Relaxed structures: W3Ag2

Biaxial strain was applied to W3Ag2 in the (100) plane. Positive strain is tensile. The atoms and the rest of the lattice relaxed, so that the only stress is the imposed one.

W3Ag2 (Fmmm), -1.2% biaxial strain in the (100) plane, relaxed in PBEsol (VASP):
{"group": "Fmmm", "cell": {"a": 3.206, "b": 4.39, "c": 22.575}, "sites": [["Ag", "8i", 0, 0, 0.3007], ["W", "4b", 0, 0, 0.5], ["W", "8i", 0, 0, 0.0968]]}

W3Ag2 (Fmmm), +1.2% biaxial strain in the (100) plane, relaxed in PBEsol (VASP):
{"group": "Fmmm", "cell": {"a": 3.124, "b": 4.496, "c": 23.123}, "sites": [["Ag", "8i", 0, 0, 0.3014], ["W", "4b", 0, 0, 0.5], ["W", "8i", 0, 0, 0.0954]]}

W3Ag2 (Fmmm), +2.4% biaxial strain in the (100) plane, relaxed in PBEsol (VASP):
{"group": "Fmmm", "cell": {"a": 3.088, "b": 4.55, "c": 23.397}, "sites": [["Ag", "8i", 0, 0, 0.3017], ["W", "4b", 0, 0, 0.5], ["W", "8i", 0, 0, 0.0948]]}

W3Ag2 (Fmmm), +2.4% biaxial strain in the (100) plane, other dimensions held, relaxed in PBEsol (VASP):
{"group": "Fmmm", "cell": {"a": 3.163, "b": 4.55, "c": 23.397}, "sites": [["Ag", "8i", 0, 0, 0.3022], ["W", "4b", 0, 0, 0.5], ["W", "8i", 0, 0, 0.0943]]}
